Computed properties of AgPd2Ge (Fm-3m)

AgPd2Ge was built from LiPd2Ge (Fm-3m) by replacing Li by Ag.

Structure relaxed by PBEsol in the program GPAW. Also run on that structure: r2SCAN (VASP). Relaxed separately: the machine-learned potential PET-OMat-S.

Computing times, on virtual CPUs of a shared server
Method | k-points | One run
PBEsol (GPAW) | 10×10×10 | 68 s on 2 CPUs
r2SCAN (VASP) | 10×10×10 | not given
PET-OMat-S | n/a | under 1 s on 1 CPU
One run is the wall time to compute the 4-atom cell from scratch, at fixed geometry with those k-points, plus any analysis of its bands, orbitals and charges, which differs between methods.

The density of states is a broadened average over interpolated bands, and can be 20% or more from the value at the Fermi level itself. The Fermi velocity is from interpolated bands, which at times puts it 10 to 20% too low.

The crystal is cubic (Fm-3m). Its primitive cell in POSCAR format:
AgPd2Ge
1.0
0 3.1128 3.1128
3.1128 0 3.1128
3.1128 3.1128 0
Ag Ge Pd
1 1 2
Direct
0.5 0.5 0.5
0 0 0
0.25 0.25 0.25
0.75 0.75 0.75

Formation energy (eV/atom): PBEsol gives −0.257, PET-OMat-S gives −0.235
Volume per atom (Å³): PBEsol gives 15.08, PET-OMat-S gives 15.97
Density of states at E_F (states/eV per atom): PBEsol gives 0.49, r2SCAN gives 0.42
Mean Fermi velocity (10⁵ m/s): PBEsol gives 7.0, r2SCAN gives 8.1

It has no band gap in PBEsol.

At 0 K, PET-OMat-S finds almost no stiffness against one strain.